Tetragonal RbK2MnF5 from first principles

The starting structure is that of CsRb2PdF5 (P4/mbm), with Pd replaced by Mn, Rb replaced by K, and Cs replaced by Rb.

VASP relaxed the atoms and the lattice in PBE+U, with PBE PAW potentials (F, K_sv, Mn_pv, Rb_sv), a 520 eV cutoff, Gaussian smearing of 0.05 eV, U = 3.9 eV on Mn d and 3×3×4 k-points along the computed cell's own vectors. r2SCAN was run once at that geometry, with no U, from the same starting spins. The spins are collinear and spin–orbit coupling is left out, so no moment has an orbital part. An atom's moment is the part within a sphere round it, so the atoms' moments needn't add up to the cell's. In a test, such moments on V to Ni lay typically 0.2 to 0.4 μB from measured ordered moments. In a test, a search of spin orders like the one below ended with antiparallel spins for three in four known antiferromagnets, and with parallel ones for seven in eight ferromagnets.

Computing times, on virtual CPUs of a shared Intel Xeon server
Method | k-points | Work | Runs | Total CPU time
PBE+U (VASP) | 3×3×4 | 1 cell of 18 atoms, relaxed | 3 | 39 min
r2SCAN (VASP) | 3×3×4 | 1 cell of 18 atoms, fixed geometry | 1 | 44 min
A total includes any relaxation, mostly from another method's geometry, and further runs for band edges, spin states, other properties or references, whose cells and meshes can differ.

A machine-learned potential finds that the relaxed structure, once disturbed, distorts and gains about 54 meV per atom or more. The PBE+U formation energy is against the pure elements, each relaxed by the same method but with no U on Mn. It includes the fitted corrections of Wang et al. (2021) that the Materials Project uses: −0.462 eV for each F and −1.668 eV for each Mn. In a test on known compounds, such values lay typically 0.05 eV per atom from measured enthalpies, and over 0.18 in one case of ten. It doesn't show whether the crystal is stable against other compounds.

The crystal is tetragonal, P4/mbm (No. 127), with a = 7.274 Å, c = 6.552 Å. These and the sites are of the conventional cell, and the computed one has 18 atoms.

Element | Site | Position | Spin moment in PBE+U (μB) | Spin moment in r2SCAN (μB)
F | 8k | 0.3594, 0.1406, 0.2141 | 0.03 | 0.04
F | 2b | 0, 0, 1/2 | 0.00 | 0.00
K | 4h | 0.1776, 0.3224, 1/2 | 0.00 | 0.00
Mn | 2d | 0, 1/2, 0 | 4.61 | 4.52
Rb | 2a | 0, 0, 0 | 0.00 | 0.00

Net spin moment of the 18-atom cell: PBE+U gives 10.00 μB, r2SCAN gives 10.00 μB
Formation energy: PBE+U gives −2.867 eV/atom
Volume: PBE+U gives 19.26 Å³ per atom

In PBE+U the state given has parallel spins, and a gap at the computed k-points. Its spins started with sizes of 5 μB on Mn. The crystal was first relaxed from a start with parallel spins, and one other pattern of signs was then tried at that geometry. The first state is the one given. The other had antiparallel spins that cancel, and lay within 1 meV per atom of Mn of it, above or below. So small a difference leaves the true order open. The relaxation kept the symmetry of the atoms and their starting spins. Any distortions of under 0.02 Å were then averaged out.